SnPb2Si3Ge6 (P31m)

SnPb2Si3Ge6 was modelled from SnSiGe2 (P3m1; itself made from Ge by substitution) by replacing 66.7% of the Sn by Pb in an ordered pattern.

Structure relaxed by r2SCAN in our DFT code. Relaxed separately: PBEsol (our DFT code) and the machine-learned potential MACE-MPA-0+D3(BJ).

Computing times, on virtual CPUs of a shared Intel Xeon (Granite Rapids) server
Method | k-points | One run
r2SCAN (our DFT code) | 4×4×4 | 1.9 min on 2 CPUs
r2SCAN (VASP) | 4×4×4 | not given
PBEsol (our DFT code) | 4×4×4 | 81 s on 1 CPU
MACE-MPA-0+D3(BJ) | n/a | under 1 s on 1 CPU
One run is the wall time to compute the 12-atom cell from scratch, at fixed geometry with those k-points, plus any analysis of its bands, orbitals and charges, which differs between methods.

Formation energy (eV/atom): r2SCAN gives 0.215, PBEsol gives 0.222, MACE-MPA-0+D3(BJ) gives 0.187
Volume per atom (Å³): r2SCAN gives 25.77, PBEsol gives 25.57, MACE-MPA-0+D3(BJ) gives 25.29
Bulk modulus (GPa): PBEsol gives 58, MACE-MPA-0+D3(BJ) gives 59
Shear modulus (GPa): PBEsol gives 31, MACE-MPA-0+D3(BJ) gives 26
Debye temperature from elasticity (K): PBEsol gives 263, MACE-MPA-0+D3(BJ) gives 242

It has no band gap in r2SCAN. The hybrid HSEsol in the program VASP has no result, as it failed a test of convergence. The hybrid HSE06 in our DFT code has no result, as its electronic state failed the program's own checks.

At 0 K, PBEsol finds no imaginary vibration at the zone centre. In r2SCAN it is unstable against its elements.

The crystal is trigonal (P31m). Its primitive cell in fractional coordinates:
a, b, c = 7.191, 7.191, 6.906 Å; α, β, γ = 90°, 90°, 120°
Si 0 0 0.0413
Si 0.6667 0.3333 0.0413
Si 0.3333 0.6667 0.0514
Ge 0.3333 0.3398 0.584
Ge 0.0065 0.6667 0.584
Ge 0.6602 0.9935 0.584
Ge 0.3333 0.3351 0.9416
Ge 0.0018 0.6667 0.9416
Ge 0.6649 0.9982 0.9416
Pb 0 0 0.429
Pb 0.6667 0.3333 0.429
Sn 0.3333 0.6667 0.4313